Crystal record: Hg3Zn2Se2Te3 (R3m)

The starting structure is that of HgTe (F-43m), with 2/5 of the Hg replaced by Zn and 2/5 of the Te replaced by Se in one ordered arrangement.

How was it computed?
The geometry is from PBE (420 eV cutoff) under symmetry constraints. Values from the machine-learned potential PET-OMAD-S follow a separate relaxation.

Computing times, on virtual CPUs of a shared Intel Xeon (Granite Rapids) server
Method | k-points | One run
PBE | 7×7×7 | 4.1 min on 2 CPUs
r2SCAN+D3(BJ) | 7×7×7 | 6.6 min on 1 CPU
PET-OMAD-S | n/a | under 1 s on 1 CPU
One run is the wall time to compute the 10-atom cell from scratch, at fixed geometry with those k-points, plus any analysis of its bands, orbitals and charges, which differs between methods.

Where are the atoms?
data_Hg3Zn2Se2Te3
_symmetry_space_group_name_H-M 'R3m'
_symmetry_Int_Tables_number 160
_cell_length_a 4.452
_cell_length_b 4.452
_cell_length_c 54.804
_cell_angle_alpha 90
_cell_angle_beta 90
_cell_angle_gamma 120
loop_
_atom_site_label
_atom_site_fract_x
_atom_site_fract_y
_atom_site_fract_z
Zn1 0 0 0.9949
Zn2 0 0 0.6041
Se1 0 0 0.9495
Se2 0 0 0.1525
Te1 0 0 0.5555
Te2 0 0 0.7504
Te3 0 0 0.3439
Hg1 0 0 0.2012
Hg2 0 0 0.8025
Hg3 0 0 0.3956

What does the calculation predict?
Property | PBE | PET-OMAD-S
Formation energy (eV/atom) | −0.297 | −0.262
Volume per atom (Å³) | 31.36 | 29.59
Bulk modulus (GPa) | n/a | 46
Highest TO phonon at Γ (cm⁻¹) | 201 | 213

It has no band gap in PBE. The force field Stillinger-Weber disagrees on the highest TO phonon at Γ, giving 296 cm⁻¹.

What is known of its stability?
At 0 K, PBE finds no imaginary vibration at the zone centre, though PET-OMAD-S finds a vibration that is very soft or unstable.